Relaxed structures: MgO

One point defect at a time was put into MgO: O vacancy (site 1 of 3); H interstitial. The perfect cell has 48 atoms. Its lattice was held, and the atoms relaxed.

A neutral O vacancy (site 1 of 3) in MgO (Ibam), 48-atom cell, relaxed in r2SCAN:
47
Lattice="-6.0833 0 4.1675 -6.0833 0 -4.1675 3.0416 -10.6924 2.0837" pbc="T T T"
Mg -4.042 -7.952 -2.085
O -5.073 -6.216 -2.084
Mg -4.052 -4.487 -2.084
Mg -7.107 -2.743 -2.084
O -5.083 -2.745 -2.084
O -8.074 -1.008 -2.084
Mg -4.063 -1.006 -2.084
Mg -5.061 -9.673 0
O -1.041 -9.671 0
O -4.045 -7.948 -0.001
Mg -2.036 -7.949 -0.002
O -7.09 -6.214 0.001
Mg -5.076 -6.219 0.003
O -1.007 -6.215 -0.001
Mg -8.116 -4.482 0.001
O -4.056 -4.473 0.004
Mg -2.032 -4.483 -0.001
O -7.087 -2.747 0.002
Mg -5.082 -2.738 -0.043
O -1.004 -2.747 -0.002
O -10.172 -1.017 -0.001
Mg -8.107 -1.015 0.001
O -4.088 -1.018 0.001
Mg -2.023 -1.015 -0.001
Mg -7.096 -9.669 2.082
O -5.039 -9.677 2.087
Mg -1.014 -9.67 2.086
O 1.043 -9.676 2.081
Mg -4.04 -7.956 2.085
O -8.115 -7.944 2.084
O -2.032 -7.948 2.084
Mg -7.087 -6.208 2.084
O -5.067 -6.225 2.084
Mg -1.005 -6.218 2.084
O -8.128 -4.478 2.084
Mg -4.048 -4.484 2.084
O -2.029 -4.489 2.084
Mg -7.091 -2.738 2.084
O -8.105 -1.024 2.084
Mg -4.068 -1.012 2.084
Mg -5.063 -9.678 4.168
O -1.03 -9.667 4.168
O -4.045 -7.95 4.169
Mg -2.035 -7.949 4.169
Mg -5.076 -6.219 4.164
O -4.056 -4.473 4.163
Mg -5.081 -2.738 4.21

A neutral O vacancy (site 1 of 3) in MgO (Ibam), 48-atom cell, relaxed in PBEsol:
47
Lattice="-6.1038 0 4.1762 -6.1038 0 -4.1762 3.0519 -10.719 2.0881" pbc="T T T"
Mg -4.056 -7.971 -2.089
O -5.091 -6.231 -2.088
Mg -4.065 -4.499 -2.088
O -5.101 -2.752 -2.088
Mg -7.132 -2.75 -2.088
O -8.101 -1.01 -2.088
Mg -4.076 -1.009 -2.088
Mg -5.08 -9.696 0
O -1.045 -9.697 0
O -4.058 -7.968 -0.001
Mg -2.043 -7.968 -0.002
O -7.114 -6.23 0.001
Mg -5.094 -6.234 0.004
O -1.01 -6.23 -0.001
Mg -8.142 -4.493 0.001
O -4.069 -4.484 0.006
Mg -2.039 -4.493 -0.001
O -7.108 -2.753 0.004
O -1.004 -2.753 -0.004
Mg -5.097 -2.746 -0.046
O -10.207 -1.021 -0.003
Mg -8.134 -1.017 0.001
O -4.103 -1.022 0.003
Mg -2.03 -1.017 -0.001
Mg -7.12 -9.692 2.086
O -5.058 -9.701 2.091
Mg -1.017 -9.694 2.091
O 1.045 -9.7 2.085
O -8.143 -7.964 2.088
Mg -4.054 -7.976 2.089
O -2.04 -7.968 2.088
Mg -7.11 -6.223 2.088
O -5.085 -6.24 2.088
Mg -1.007 -6.235 2.088
O -8.157 -4.489 2.088
Mg -4.059 -4.498 2.088
O -2.035 -4.5 2.088
Mg -7.117 -2.746 2.088
O -8.132 -1.026 2.088
Mg -4.079 -1.013 2.088
Mg -5.082 -9.701 4.177
O -1.033 -9.691 4.177
O -4.058 -7.97 4.177
Mg -2.042 -7.968 4.178
Mg -5.094 -6.234 4.172
O -4.069 -4.484 4.171
Mg -5.097 -2.746 4.222

A neutral H interstitial in MgO (Ibam), 48-atom cell, relaxed in r2SCAN:
49
Lattice="-6.0833 0 4.1675 -6.0833 0 -4.1675 3.0416 -10.6924 2.0837" pbc="T T T"
Mg -4.073 -7.943 -2.129
O -5.113 -6.212 -2.13
Mg -4.068 -4.502 -2.129
Mg -7.066 -2.872 -2.127
O -5.079 -2.772 -2.127
O -7.887 -0.961 -2.127
Mg -4.109 -1.014 -2.127
H -6.911 -0.631 -2.12
O -7.118 -2.767 -0.06
O -10.121 -1.058 -0.086
Mg -2.005 -1.002 -0.103
O -1.035 -9.676 -0.043
Mg -5.153 -9.544 -0.043
Mg -2.074 -7.973 -0.044
O -4.081 -7.898 -0.043
O -7.125 -6.234 -0.043
Mg -5.116 -6.196 -0.042
O -1.045 -6.234 -0.043
Mg -8.154 -4.507 -0.038
O -4.078 -4.485 -0.04
Mg -2.072 -4.508 -0.047
Mg -5.09 -2.753 -0.043
O -1.035 -2.767 -0.026
O -4.037 -1.057 0.002
Mg -8.089 -1.002 0.018
O -5.099 -9.656 2.027
Mg -1.072 -9.698 2.024
O -8.152 -7.961 2.039
O -2.07 -7.965 2.043
Mg -4.074 -7.942 2.044
Mg -7.121 -6.238 2.044
O -5.114 -6.214 2.044
Mg -1.04 -6.248 2.038
O -8.144 -4.5 2.04
Mg -4.084 -4.495 2.043
O -2.07 -4.518 2.042
Mg -7.122 -2.776 2.041
O -5.122 -2.762 2.042
O -8.091 -1.018 2.041
Mg -4.215 -0.999 2.042
Mg -7.154 -9.697 2.058
O 0.985 -9.656 2.055
Mg -5.093 -9.652 4.125
O -1.082 -9.698 4.125
Mg -2.077 -7.964 4.126
O -4.077 -7.94 4.125
Mg -5.116 -6.218 4.124
O -4.078 -4.494 4.122
Mg -5.09 -2.757 4.125

A neutral H interstitial in MgO (Ibam), 48-atom cell, relaxed in PBEsol:
49
Lattice="-6.1038 0 4.1762 -6.1038 0 -4.1762 3.0519 -10.719 2.0881" pbc="T T T"
Mg -4.094 -7.961 -2.135
O -5.138 -6.228 -2.133
Mg -4.088 -4.517 -2.133
Mg -7.092 -2.879 -2.131
O -5.097 -2.768 -2.132
Mg -4.078 -1.042 -2.131
O -7.746 -0.893 -2.131
H -6.774 -0.595 -2.124
O -7.147 -2.776 -0.063
O -10.146 -1.069 -0.103
Mg -1.997 -0.995 -0.089
O -1.071 -9.729 -0.043
Mg -5.188 -9.565 -0.043
Mg -2.087 -7.995 -0.044
O -4.098 -7.925 -0.043
O -7.156 -6.253 -0.043
O -1.055 -6.253 -0.043
Mg -5.141 -6.216 -0.042
Mg -8.189 -4.52 -0.04
O -4.098 -4.501 -0.041
Mg -2.085 -4.521 -0.046
Mg -5.111 -2.768 -0.041
O -1.043 -2.776 -0.022
O -4.042 -1.068 0.019
Mg -8.101 -0.995 0.004
O -5.13 -9.673 2.036
Mg -1.084 -9.727 2.028
O -8.186 -7.985 2.044
Mg -4.094 -7.961 2.049
O -2.084 -7.99 2.046
Mg -7.151 -6.257 2.048
Mg -1.049 -6.267 2.043
O -5.138 -6.231 2.047
O -8.18 -4.515 2.045
Mg -4.103 -4.51 2.047
O -2.083 -4.53 2.046
Mg -7.159 -2.789 2.046
O -5.159 -2.783 2.046
O -8.112 -1.018 2.046
Mg -4.331 -0.986 2.046
Mg -7.186 -9.725 2.063
O 0.973 -9.673 2.054
Mg -5.12 -9.673 4.134
O -1.094 -9.724 4.134
O -4.098 -7.957 4.134
Mg -2.093 -7.984 4.134
Mg -5.142 -6.234 4.132
O -4.098 -4.508 4.132
Mg -5.11 -2.771 4.131
